Relaxed structures: LaCr4Cu3O12

In LaCr4Cu3O12, one O atom in 24 was replaced by B, N or Cl. All runs used one cell of 40 atoms, in which the atoms and the lattice relaxed.

LaCr4Cu3O12 (Im-3), spin-polarized, relaxed in r2SCAN (doubtful):
{"group": "Im-3", "cell": {"a": 7.305}, "sites": [["Cr", "8c", 0.25, 0.25, 0.25], ["Cu", "6b", 0, 0, 0.5], ["La", "2a", 0, 0, 0], ["O", "24g", 0, 0.3025, 0.1817]]}

LaCr4Cu3O12 (Im-3), spin-polarized, relaxed in PBEsol:
{"group": "Im-3", "cell": {"a": 7.253}, "sites": [["Cr", "8c", 0.25, 0.25, 0.25], ["Cu", "6b", 0, 0, 0.5], ["La", "2a", 0, 0, 0], ["O", "24g", 0, 0.3018, 0.1821]]}

N substituting for O in LaCr4Cu3O12 (Im-3), 1 in 24, spin-polarized, relaxed in r2SCAN (doubtful):
40
Lattice="0 0 7.346 -7.2799 0.0005 0 0.0005 -7.2914 0" pbc="T T T"
Cu -3.633 -7.272 0
O -5.025 -5.988 0
N -2.277 -5.936 0
Cu -7.274 -3.648 0
Cu -3.641 -3.629 0
O -5.041 -1.313 0
O -2.223 -1.245 0
La -7.233 -0.018 0
O -7.271 -5.099 1.318
O -7.277 -2.2 1.327
O -2.315 -3.62 1.441
O -4.962 -3.651 1.455
Cr -1.844 -5.501 1.784
Cr -5.46 -5.467 1.854
Cr -5.456 -1.832 1.857
Cr -1.818 -1.814 1.85
O -5.957 -0.002 2.226
O -1.322 -0.01 2.225
O -3.637 -1.439 2.348
O -3.658 -5.856 2.355
Cu -0.003 -7.272 3.673
O -5.848 -4.97 3.673
O -1.444 -4.977 3.673
La -3.612 -3.66 3.673
Cu -0.015 -3.662 3.673
O -5.845 -2.332 3.673
O -1.435 -2.324 3.673
Cu -3.645 -0.005 3.673
O -3.658 -5.856 4.99
O -3.637 -1.439 4.998
O -5.957 -0.002 5.12
O -1.322 -0.01 5.121
Cr -5.46 -5.467 5.492
Cr -5.456 -1.832 5.489
Cr -1.818 -1.814 5.496
Cr -1.844 -5.501 5.562
O -4.962 -3.651 5.891
O -2.315 -3.62 5.905
O -7.271 -5.099 6.027
O -7.277 -2.2 6.019

N substituting for O in LaCr4Cu3O12 (Im-3), 1 in 24, spin-polarized, relaxed in PBEsol:
40
Lattice="0 0 7.2459 -7.2469 0.0048 0 0.0048 -7.2508 0" pbc="T T T"
Cu -3.59 -7.214 0
O -5.048 -5.921 0
N -2.21 -5.869 0
Cu -7.239 -3.627 0
Cu -3.62 -3.612 0
O -5.053 -1.319 0
O -2.169 -1.292 0
La -7.212 -0.011 0
O 0.001 -5.068 1.316
O -7.241 -2.189 1.322
O -4.938 -3.625 1.438
O -2.299 -3.61 1.428
Cr -1.834 -5.47 1.734
Cr -5.436 -5.432 1.815
Cr -5.428 -1.816 1.819
Cr -1.804 -1.812 1.809
O -5.929 0.002 2.192
O -1.325 -0.001 2.184
O -3.632 -5.815 2.305
O -3.619 -1.435 2.304
Cu -0.005 -7.226 3.623
O -5.817 -4.944 3.623
O -1.446 -4.944 3.623
La -3.592 -3.641 3.623
Cu -0.016 -3.641 3.623
O -5.814 -2.315 3.623
O -1.429 -2.299 3.623
Cu -3.624 -0.002 3.623
O -3.632 -5.815 4.941
O -3.619 -1.435 4.942
O -5.929 0.002 5.054
O -1.325 -0.001 5.062
Cr -5.436 -5.432 5.43
Cr -5.428 -1.816 5.427
Cr -1.804 -1.812 5.437
Cr -1.834 -5.47 5.512
O -4.938 -3.625 5.808
O -2.299 -3.61 5.818
O 0.001 -5.068 5.93
O -7.241 -2.189 5.924

Cl substituting for O in LaCr4Cu3O12 (Im-3), 1 in 24, spin-polarized, relaxed in r2SCAN (doubtful):
40
Lattice="0 0 7.4839 -7.3451 -0.0355 0 -0.0354 -7.3204 0" pbc="T T T"
O -5.234 -6.098 0
Cl -2.511 -5.919 0
Cu -7.36 -3.696 0
Cu -3.694 -3.604 0
O -5.227 -1.485 0
O -2.24 -1.379 0
Cu -3.858 -0.235 0
La -7.299 -0.075 0
O -7.36 -5.146 1.362
O -0.02 -2.225 1.365
O -5.012 -3.706 1.485
O -2.347 -3.628 1.544
Cr -5.517 -5.534 1.884
Cr -5.535 -1.888 1.884
Cr -1.845 -1.832 1.886
Cr -1.775 -5.454 2.054
O -1.33 -7.302 2.289
O -5.998 -0.045 2.259
O -3.669 -5.869 2.447
O -3.685 -1.448 2.377
Cu -3.718 -7.337 3.742
O -5.903 -5.008 3.742
O -1.38 -4.895 3.742
Cu -7.304 -3.627 3.742
La -3.716 -3.64 3.742
O -5.882 -2.341 3.742
O -1.452 -2.294 3.742
Cu -7.301 -0.078 3.742
O -3.669 -5.869 5.037
O -3.685 -1.448 5.107
O -1.33 -7.302 5.195
O -5.998 -0.045 5.225
Cr -1.775 -5.454 5.43
Cr -5.517 -5.534 5.6
Cr -5.535 -1.888 5.6
Cr -1.845 -1.832 5.598
O -2.347 -3.628 5.94
O -5.012 -3.706 5.999
O -7.36 -5.146 6.121
O -0.02 -2.225 6.119

Cl substituting for O in LaCr4Cu3O12 (Im-3), 1 in 24, spin-polarized, relaxed in PBEsol:
40
Lattice="0 0 7.4169 -7.2976 -0.034 0 -0.034 -7.2692 0" pbc="T T T"
O -5.208 -6.035 0
Cl -2.504 -5.871 0
Cu -3.67 -3.593 0
Cu -0.019 -3.638 0
O -5.203 -1.476 0
O -2.203 -1.37 0
Cu -3.831 -0.232 0
La -7.26 -0.068 0
O -7.315 -5.118 1.352
O -0.017 -2.205 1.358
O -4.985 -3.68 1.483
O -2.328 -3.606 1.536
Cr -5.477 -5.493 1.866
Cr -5.5 -1.874 1.865
Cr -1.833 -1.823 1.866
Cr -1.758 -5.42 2.033
O -5.957 -0.044 2.229
O -1.323 -7.245 2.259
O -3.645 -5.824 2.421
O -3.661 -1.443 2.352
O -5.858 -4.978 3.708
O -1.376 -4.855 3.708
Cu -7.254 -3.6 3.708
La -3.687 -3.615 3.708
O -5.833 -2.317 3.708
O -1.446 -2.271 3.708
Cu -7.255 -0.074 3.708
Cu -3.659 -0.016 3.708
O -3.645 -5.824 4.996
O -3.661 -1.443 5.065
O -1.323 -7.245 5.158
O -5.957 -0.044 5.188
Cr -1.758 -5.42 5.384
Cr -5.477 -5.493 5.551
Cr -5.5 -1.874 5.552
Cr -1.833 -1.823 5.551
O -4.985 -3.68 5.934
O -2.328 -3.606 5.88
O -7.315 -5.118 6.065
O -0.017 -2.205 6.059
